Magnetic moments of NaVGe3O8 (P-1)

The starting structure is that of KAlSi3O8 (P-1), with Al replaced by V, Si replaced by Ge, and K replaced by Na.

Method
VASP relaxed the atoms and the lattice in PBE+U, with PBE PAW potentials (O, Na_pv, V_pv, Ge_d), a 520 eV cutoff, Gaussian smearing of 0.05 eV, U = 3.25 eV on V d and 4×4×3 k-points along the computed cell's own vectors. r2SCAN was run once at that geometry, with no U, from the same starting spins. The spins are collinear and spin–orbit coupling is left out, so no moment has an orbital part. An atom's moment is the part within a sphere round it, so the atoms' moments needn't add up to the cell's. In a test, such moments on V to Ni lay typically 0.2 to 0.4 μB from measured ordered moments. In a test, a search of spin orders like the one below ended with antiparallel spins for three in four known antiferromagnets, and with parallel ones for seven in eight ferromagnets.

Computing times, on virtual CPUs of a shared Intel Xeon server
Method | k-points | Work | Runs | Total CPU time
PBE+U (VASP) | 4×4×3 | 1 cell of 26 atoms, relaxed | 6 | 6.2 h
r2SCAN (VASP) | 4×4×3 | 1 cell of 26 atoms, fixed geometry | 1 | 2.1 h
A total includes any relaxation, mostly from another method's geometry, and further runs for band edges, spin states, other properties or references, whose cells and meshes can differ.

The atoms moved far, or the cell changed much in shape, as it relaxed. So its bonds may not be those of the starting structure. The PBE+U formation energy is against the pure elements, each relaxed by the same method but with no U on V. It includes the fitted corrections of Wang et al. (2021) that the Materials Project uses: −0.687 eV for each O and −1.700 eV for each V. In a test on known compounds, such values lay typically 0.05 eV per atom from measured enthalpies, and over 0.18 in one case of ten. It doesn't show whether the crystal is stable against other compounds.

Structure
The crystal is triclinic (P-1). Its 26-atom cell in POSCAR format:
NaVGe3O8
1.0
7.5785 -0.692 0.1808
-2.5742 7.5643 -0.4674
-1.5551 -3.8339 7.1808
O Na V Ge
16 2 2 6
Direct
0.9766 0.1076 0.8674
0.0234 0.8924 0.1326
0.7167 0.44 0.3902
0.2833 0.56 0.6098
0.844 0.466 0.0688
0.156 0.534 0.9312
0.8521 0.1329 0.2912
0.1479 0.8671 0.7088
0.7726 0.32 0.6386
0.2274 0.68 0.3614
0.7157 0.7373 0.298
0.2843 0.2627 0.702
0.5625 0.021 0.7646
0.4375 0.979 0.2354
0.6023 0.704 0.9285
0.3977 0.296 0.0715
0.836 0.6872 0.7448
0.164 0.3128 0.2552
0.8333 0.2491 0.8266
0.1667 0.7509 0.1734
0.7917 0.8619 0.1646
0.2083 0.1381 0.8354
0.6706 0.4688 0.1919
0.3294 0.5312 0.8081
0.6762 0.2013 0.3912
0.3238 0.7987 0.6088

Spin moments in μB, in the same order of atoms:
PBE+U: −0.01 0.01 0.00 0.00 0.00 0.00 0.00 0.00 −0.01 0.01 0.00 0.00 0.00 0.00 0.00 0.00 0.00 0.00 1.87 −1.87 0.00 0.00 0.00 0.00 0.00 0.00
r2SCAN: −0.01 0.01 0.00 0.00 0.00 0.00 0.00 0.00 −0.01 0.01 0.00 0.00 0.01 −0.01 0.00 0.00 0.00 0.00 1.81 −1.81 −0.01 0.01 0.00 0.00 0.00 0.00

Results
Property | Method and value
Net spin moment of the 26-atom cell | PBE+U gives 0.00 μB, r2SCAN gives 0.00 μB
Formation energy | PBE+U gives −2.174 eV/atom
Volume | PBE+U gives 14.95 Å³ per atom

In PBE+U the state given has antiparallel spins that cancel, and a gap at the computed k-points. Its spins started with sizes of 3 μB on V. The crystal was first relaxed from a start with parallel spins, and one other pattern of signs was then tried at that geometry. That lay 5 meV per atom of V below the first state, so it was relaxed in its turn and is the one given. The first had parallel spins, with a net moment of 4.00 μB for this cell. So small a difference leaves the true order open. The relaxation kept the symmetry of the atoms and their starting spins. Any distortions of under 0.02 Å were then averaged out.